Relaxed structures: Y2CdSe4

In Y2CdSe4, one Se atom in 16 was replaced by Cl, Sb or Bi. All runs used one cell of 28 atoms, in which the atoms and the lattice relaxed.

Y2CdSe4 (I41/amd), relaxed in HSE06:
{"group": "I4_1/amd", "origin": 2, "cell": {"a": 8.301, "c": 11.723}, "sites": [["Cd", "4b", 0, 0.25, 0.375], ["Se", "16h", 0, 0.0136, 0.7564], ["Y", "8c", 0, 0, 0]]}

Cl substituting for Se in Y2CdSe4 (I41/amd), 1 in 16, relaxed in HSE06:
28
Lattice="0 -5.8818 5.8818 -0.0091 -5.8858 -5.8858 11.7274 0.0091 0.0091" pbc="T T T"
Cd 11.714 -5.869 -5.869
Se 4.45 -4.501 -4.501
Y 7.318 -4.445 -4.445
Se 10.167 -4.333 -4.333
Cd 2.896 -2.951 -2.951
Cl 4.214 -7.525 -1.643
Se 7.411 -4.304 -1.589
Y 1.37 -7.377 -1.496
Y 10.276 -4.394 -1.48
Se 10.206 -1.541 -1.541
Se 10.305 -7.262 -1.381
Se 1.411 -4.533 -1.4
Se 4.469 -1.405 -1.405
Y 7.36 -1.449 -1.449
Cd 6.212 -5.544 0.337
Se 1.411 -7.281 1.348
Se 10.309 -4.503 1.378
Y 4.369 -1.461 1.406
Se 7.213 -1.407 1.41
Y 10.276 -7.362 1.488
Y 1.421 -4.426 1.456
Se 7.411 -7.471 1.578
Se 4.288 -4.304 1.578
Se 1.537 -1.565 1.551
Cd 8.812 -2.937 2.945
Se 1.537 -4.331 4.317
Y 4.369 -4.476 4.421
Se 7.213 -4.472 4.475

Sb substituting for Se in Y2CdSe4 (I41/amd), 1 in 16, spin-polarized, relaxed in PBEsol:
28
Lattice="0 -5.7658 5.7658 -0.0396 -5.8456 -5.8456 11.7571 0.0395 0.0395" pbc="T T T"
Cd 11.702 -5.794 -5.794
Se 7.194 -7.172 -4.418
Se 4.458 -4.44 -4.44
Y 7.316 -4.334 -4.334
Se 10.158 -4.28 -4.28
Cd 2.901 -2.933 -2.933
Y 1.288 -7.329 -1.563
Se 7.472 -4.201 -1.512
Se 10.223 -1.476 -1.476
Se 7.194 -10.184 -1.406
Sb 4.312 -7.196 -1.43
Se 10.244 -7.144 -1.378
Se 1.352 -4.472 -1.449
Y 10.282 -4.307 -1.44
Se 4.523 -1.43 -1.43
Y 7.402 -1.397 -1.397
Cd 6.003 -5.713 0.053
Se 1.352 -7.214 1.294
Y 1.472 -4.381 1.385
Se 10.384 -4.368 1.398
Y 4.385 -1.466 1.367
Y 10.282 -7.206 1.459
Se 4.306 -4.253 1.513
Se 1.549 -1.545 1.463
Se 7.472 -7.278 1.565
Cd 8.801 -2.863 2.903
Se 1.549 -4.303 4.221
Y 4.385 -4.399 4.3

Sb substituting for Se in Y2CdSe4 (I41/amd), 1 in 16, spin-polarized, relaxed in HSE06 (doubtful):
28
Lattice="0 -5.8578 5.8578 -0.0452 -5.9077 -5.9077 11.8248 0.0452 0.0452" pbc="T T T"
Cd 11.76 -5.859 -5.859
Se 7.235 -7.24 -4.468
Se 4.476 -4.5 -4.5
Y 7.345 -4.376 -4.376
Se 10.22 -4.312 -4.312
Cd 2.908 -2.972 -2.972
Y 1.311 -7.417 -1.559
Se 7.509 -4.241 -1.522
Se 10.285 -1.508 -1.508
Se 7.235 -10.326 -1.383
Sb 4.375 -7.301 -1.443
Se 10.312 -7.232 -1.374
Se 1.368 -4.536 -1.435
Y 10.338 -4.362 -1.448
Se 4.532 -1.437 -1.437
Y 7.439 -1.412 -1.412
Cd 6.036 -5.773 0.085
Se 1.368 -7.293 1.322
Y 1.478 -4.438 1.42
Se 10.433 -4.44 1.418
Y 4.399 -1.473 1.386
Y 10.338 -7.306 1.496
Se 1.541 -1.572 1.503
Se 7.509 -7.38 1.617
Se 4.342 -4.287 1.571
Cd 8.841 -2.903 2.954
Se 1.541 -4.355 4.286
Y 4.399 -4.472 4.384

Bi substituting for Se in Y2CdSe4 (I41/amd), 1 in 16, spin-polarized, relaxed in PBEsol:
28
Lattice="0 -5.7771 5.7771 -0.048 -5.8462 -5.8462 11.773 0.0476 0.0476" pbc="T T T"
Cd 11.708 -5.789 -5.789
Se 7.183 -7.173 -4.41
Se 4.457 -4.442 -4.442
Y 7.316 -4.336 -4.336
Se 10.162 -4.275 -4.275
Cd 2.888 -2.94 -2.94
Y 1.252 -7.345 -1.568
Se 7.49 -4.187 -1.514
Se 10.238 -1.472 -1.472
Se 7.183 -10.187 -1.396
Bi 4.336 -7.162 -1.385
Se 10.237 -7.144 -1.367
Se 1.35 -4.486 -1.447
Y 10.297 -4.302 -1.435
Se 4.53 -1.442 -1.442
Y 7.418 -1.387 -1.387
Cd 6.084 -5.648 0.13
Se 1.35 -7.224 1.292
Y 4.38 -1.466 1.345
Y 1.463 -4.391 1.386
Se 10.393 -4.371 1.406
Y 10.297 -7.212 1.475
Se 4.304 -4.248 1.529
Se 1.546 -1.551 1.463
Se 7.49 -7.291 1.59
Cd 8.807 -2.865 2.912
Se 1.546 -4.314 4.226
Y 4.38 -4.432 4.311
